Computed properties of ScNiCu (Cmcm)

The starting structure is a calculated one from the Alexandria database (agm005643197).

Method
The geometry is from r2SCAN (500 eV cutoff) under symmetry constraints. Values from PBEsol follow a separate relaxation.

Computing times, on virtual CPUs of a shared Intel Xeon server
Method | k-points | One run
r2SCAN | 10×10×7 | 2.1 min on 1 CPU
PBEsol | 10×10×7 | 88 s on 1 CPU
r2SCAN+rVV10 | 10×10×7 | 75 s on 1 CPU
HSE06 | 8×8×6 | 2.1 min on 4 CPUs
HSE03 | 8×8×6 | 2 min on 4 CPUs
One run is the wall time to compute the 6-atom cell from scratch, at fixed geometry with those k-points, plus any analysis of its bands, orbitals and charges, which differs between methods.

The properties listed below are for a state with no moment on Ni. The plasma energy is the unscreened one, from the bands' slopes on the Fermi surface, which was sampled on a fine grid of its own, and not on the k-mesh. It is not the plasmon's energy, which is shifted by transitions between bands. Among metals that have been measured, Drude fits to optical data mostly come within 10% of such values for simple and noble metals. They are up to about 40% lower for transition metals and their compounds, and lower still for strongly correlated ones. The mean over directions is a root mean square. The resistivity is only the part that phonons cause in a perfect, ordered crystal, by the Boltzmann equation with harmonic phonons and no thermal expansion. In tests, half of 74 compounds measured 1.1 to 2 times r2SCAN's value, or 1.2 to 2.1 times PBEsol's, in part from their defects. A quarter measured more, carbides often several times as much, and a few about a third less than was computed. The mean over directions is the inverse of the mean conductivity, and is near a polycrystal's value.

Properties
Property | Method and value
Formation energy (eV/atom) | r2SCAN gives −0.366, PBEsol gives −0.379
Volume per atom (Å³) | r2SCAN gives 14.52, PBEsol gives 14.23
Resistivity from phonons at 300 K (mean over directions), in μΩ cm | r2SCAN gives 20.6, PBEsol gives 24.2
Drude plasma energy (mean over directions), in eV | r2SCAN gives 4.29, PBEsol gives 4.13

It has no band gap in r2SCAN. It has none in HSE06 or HSE03 either.

Stability
At 0 K, r2SCAN finds no imaginary vibration in a supercell of 192 atoms.

Structure
data_ScNiCu
_symmetry_space_group_name_H-M 'Cmcm'
_symmetry_Int_Tables_number 63
_cell_length_a 3.936
_cell_length_b 8.755
_cell_length_c 5.056
_cell_angle_alpha 90
_cell_angle_beta 90
_cell_angle_gamma 90
loop_
_atom_site_label
_atom_site_fract_x
_atom_site_fract_y
_atom_site_fract_z
Sc1 0 0.7064 0.25
Ni1 0 0.4116 0.25
Cu1 0 0 0